VWSe3Te (C2/m)

VWSe3Te was built from VPtSe3Te (C2/m; itself made from PtSe2 by substitution) by replacing Pt by W.

rev-vdW-DF2: plane-wave DFT (VASP), gave the structure
r2SCAN+rVV10: meta-GGA DFT (VASP), relaxed for itself

Computing times, on virtual CPUs of a shared Intel Xeon server
Method | k-points | One run
rev-vdW-DF2 (VASP) | 5×5×5 | not given
r2SCAN+rVV10 (VASP) | 5×5×5 | not given
HSE06 (VASP) | 3×3×3 | not given
PBEsol+DMFT (w2dynamics) | 6×6×6 | 14 min on 8 CPUs
One run is the wall time to compute the 12-atom cell from scratch, at fixed geometry with those k-points, plus any analysis of its bands, orbitals and charges, which differs between methods. DMFT's k-points and times are for primitive cells, which can have fewer atoms, and one run covers its bands and all the iterations of its loop.

The cell's proportions changed by 52% as it relaxed. A machine-learned potential finds that this structure, once disturbed, distorts and gains at least 35 meV per atom. The density of states is a broadened average over interpolated bands, and can be 20% or more from the value at the Fermi level itself.

The crystal is monoclinic, C2/m (No. 12), with a = 13.931 Å, b = 6.712 Å, c = 5.845 Å, β = 105.7°. Its sites are V 4e (1/4, 1/4, 0); Se 4i (0.3657, 0, 0.244), 8j (0.1285, 0.250, 0.248); Te 4i (0.1082, 0, 0.757); W 4i (0.2488, 0, 0.524).

Property | Method and value
Formation energy (eV/atom) | rev-vdW-DF2 gives −0.407, r2SCAN+rVV10 gives −0.469
Volume per atom (Å³) | rev-vdW-DF2 gives 21.92, r2SCAN+rVV10 gives 22.52
Density of states within 0.4 eV of E_F (states/eV per atom) | rev-vdW-DF2 gives 0.51, r2SCAN+rVV10 gives 0.41

It has no band gap in rev-vdW-DF2, and the states at the Fermi level are mainly V d and W d. Dynamical mean-field theory (PBEsol+DMFT in w2dynamics; U = 4.9 eV and J = 0.64 eV on V d; a static U of 3 eV on Se p and 2 eV on Te p) describes the paramagnet at 600 K. Such results depend on U and J, and some true Mott insulators stay metals. The paramagnet is a Fermi liquid. It has a mass enhancement of 1.4 and no large unscreened d moment.